Relaxed structures: Zn2SnGeO6

Hydrostatic pressure was applied to Zn2SnGeO6. The atoms and the lattice relaxed at each pressure.

Zn2SnGeO6 (R3), at 4 GPa, relaxed in PBE (GPAW):
{"group": "R3", "cell": {"a": 5.182, "c": 13.907}, "sites": [["Ge", "3a", 0, 0, 0.8464], ["O", "9b", 0.0018, 0.2913, 0.7543], ["O", "9b", 0.0349, 0.6996, 0.9133], ["Sn", "3a", 0, 0, 0.1507], ["Zn", "3a", 0, 0, 0.3669], ["Zn", "3a", 0, 0, 0.6333]]}

Zn2SnGeO6 (R3), at 8 GPa, relaxed in PBE (GPAW):
{"group": "R3", "cell": {"a": 5.154, "c": 13.746}, "sites": [["Ge", "3a", 0, 0, 0.8468], ["O", "9b", 0.0005, 0.2904, 0.7541], ["O", "9b", 0.0356, 0.6998, 0.9141], ["Sn", "3a", 0, 0, 0.1498], ["Zn", "3a", 0, 0, 0.3658], ["Zn", "3a", 0, 0, 0.6329]]}

Zn2SnGeO6 (R3), at 12 GPa, relaxed in PBE (GPAW):
{"group": "R3", "cell": {"a": 5.13, "c": 13.599}, "sites": [["Ge", "3a", 0, 0, 0.8472], ["O", "9b", 0.0362, 0.6999, 0.9148], ["O", "9b", 0.0436, 0.3764, 0.4206], ["Sn", "3a", 0, 0, 0.1491], ["Zn", "3a", 0, 0, 0.3651], ["Zn", "3a", 0, 0, 0.6324]]}

Zn2SnGeO6 (R3), at 16 GPa, relaxed in PBE (GPAW):
{"group": "R3", "cell": {"a": 5.108, "c": 13.461}, "sites": [["Ge", "3a", 0, 0, 0.8476], ["O", "9b", 0.0367, 0.7001, 0.9155], ["O", "9b", 0.0443, 0.3762, 0.4204], ["Sn", "3a", 0, 0, 0.1484], ["Zn", "3a", 0, 0, 0.3648], ["Zn", "3a", 0, 0, 0.6318]]}
